Relaxed structures: Co5Cu

Biaxial strain was applied to Co5Cu in the (0001) plane. Positive strain is tensile. Indices refer to the conventional cell of the ordered crystal (P-3m1). On the cubic axes of the simpler crystal in which Co and Cu aren't told apart, (0001) is of the type {111}. The atoms and the rest of the lattice relaxed, so that the only stress is the imposed one.

Co5Cu (P-3m1), -1.6% biaxial strain in the (0001) plane, spin-polarized, relaxed in PBE (VASP):
{"group": "P-3m1", "cell": {"a": 2.453, "c": 12.438}, "sites": [["Co", "1a", 0, 0, 0], ["Co", "2d", "1/3", "2/3", 0.1653], ["Co", "2d", "1/3", "2/3", 0.6732], ["Cu", "1b", 0, 0, 0.5]]}

Co5Cu (P-3m1), -0.8% biaxial strain in the (0001) plane, spin-polarized, relaxed in PBE (VASP):
{"group": "P-3m1", "cell": {"a": 2.473, "c": 12.381}, "sites": [["Co", "1a", 0, 0, 0], ["Co", "2d", "1/3", "2/3", 0.1654], ["Co", "2d", "1/3", "2/3", 0.6732], ["Cu", "1b", 0, 0, 0.5]]}

Co5Cu (P-3m1), +0.8% biaxial strain in the (0001) plane, spin-polarized, relaxed in PBE (VASP):
{"group": "P-3m1", "cell": {"a": 2.513, "c": 12.268}, "sites": [["Co", "1a", 0, 0, 0], ["Co", "2d", "1/3", "2/3", 0.1654], ["Co", "2d", "1/3", "2/3", 0.6733], ["Cu", "1b", 0, 0, 0.5]]}

Co5Cu (P-3m1), +1.6% biaxial strain in the (0001) plane, spin-polarized, relaxed in PBE (VASP):
{"group": "P-3m1", "cell": {"a": 2.533, "c": 12.211}, "sites": [["Co", "1a", 0, 0, 0], ["Co", "2d", "1/3", "2/3", 0.1654], ["Co", "2d", "1/3", "2/3", 0.6733], ["Cu", "1b", 0, 0, 0.5]]}

Co5Cu (P-3m1), +1.6% biaxial strain in the (0001) plane, other dimensions held, spin-polarized, relaxed in PBE (VASP):
{"group": "P-3m1", "cell": {"a": 2.533, "c": 12.324}, "sites": [["Co", "1a", 0, 0, 0], ["Co", "2d", "1/3", "2/3", 0.1653], ["Co", "2d", "1/3", "2/3", 0.6737], ["Cu", "1b", 0, 0, 0.5]]}
